Relaxed structures: Mg2CdZnO4

One point defect at a time was put into Mg2CdZnO4: Zn vacancy (site 1 of 2); Zn-on-Cd antisite (site 2 of 2). The perfect cell has 48 atoms. Its lattice was held, and the atoms relaxed.

Mg2CdZnO4 (P3m1), relaxed in PBE (VASP):
{"group": "P3m1", "cell": {"a": 3.364, "c": 21.831}, "sites": [["Cd", "1c", "2/3", "1/3", 0.2463], ["Cd", "1c", "2/3", "1/3", 0.748], ["Mg", "1b", "1/3", "2/3", 0.1179], ["Mg", "1b", "1/3", "2/3", 0.8832], ["Mg", "1c", "2/3", "1/3", 0.0006], ["Mg", "1c", "2/3", "1/3", 0.5009], ["O", "1b", "1/3", "2/3", 0.0271], ["O", "1b", "1/3", "2/3", 0.2906], ["O", "1b", "1/3", "2/3", 0.5259], ["O", "1b", "1/3", "2/3", 0.7925], ["O", "1c", "2/3", "1/3", 0.1431], ["O", "1c", "2/3", "1/3", 0.4096], ["O", "1c", "2/3", "1/3", 0.6447], ["O", "1c", "2/3", "1/3", 0.9099], ["Zn", "1b", "1/3", "2/3", 0.3816], ["Zn", "1b", "1/3", "2/3", 0.6174]]}

A neutral Zn-on-Cd antisite (site 2 of 2) in Mg2CdZnO4 (P3m1), 48-atom cell, relaxed in PBE (VASP):
{"group": "P31m", "cell": {"a": 5.827, "c": 21.831}, "sites": [["Cd", "1a", 0, 0, 0.2521], ["Cd", "2b", "1/3", "2/3", 0.252], ["Cd", "2b", "1/3", "2/3", 0.7523], ["Mg", "1a", 0, 0, 0.5004], ["Mg", "1a", 0, 0, 0.9981], ["Mg", "2b", "1/3", "2/3", 0.5026], ["Mg", "2b", "1/3", "2/3", 0.9961], ["Mg", "3c", 0, 0.3298, 0.8782], ["Mg", "3c", 0, 0.334, 0.1156], ["O", "1a", 0, 0, 0.089], ["O", "1a", 0, 0, 0.3564], ["O", "1a", 0, 0, 0.5915], ["O", "1a", 0, 0, 0.8468], ["O", "2b", "1/3", "2/3", 0.0878], ["O", "2b", "1/3", "2/3", 0.3559], ["O", "2b", "1/3", "2/3", 0.5948], ["O", "2b", "1/3", "2/3", 0.8553], ["O", "3c", 0, 0.3077, 0.7142], ["O", "3c", 0, 0.3302, 0.9697], ["O", "3c", 0, 0.3333, 0.2069], ["O", "3c", 0, 0.3347, 0.4761], ["Zn", "1a", 0, 0, 0.7523], ["Zn", "3c", 0, 0.3283, 0.6225], ["Zn", "3c", 0, 0.3343, 0.3841]]}
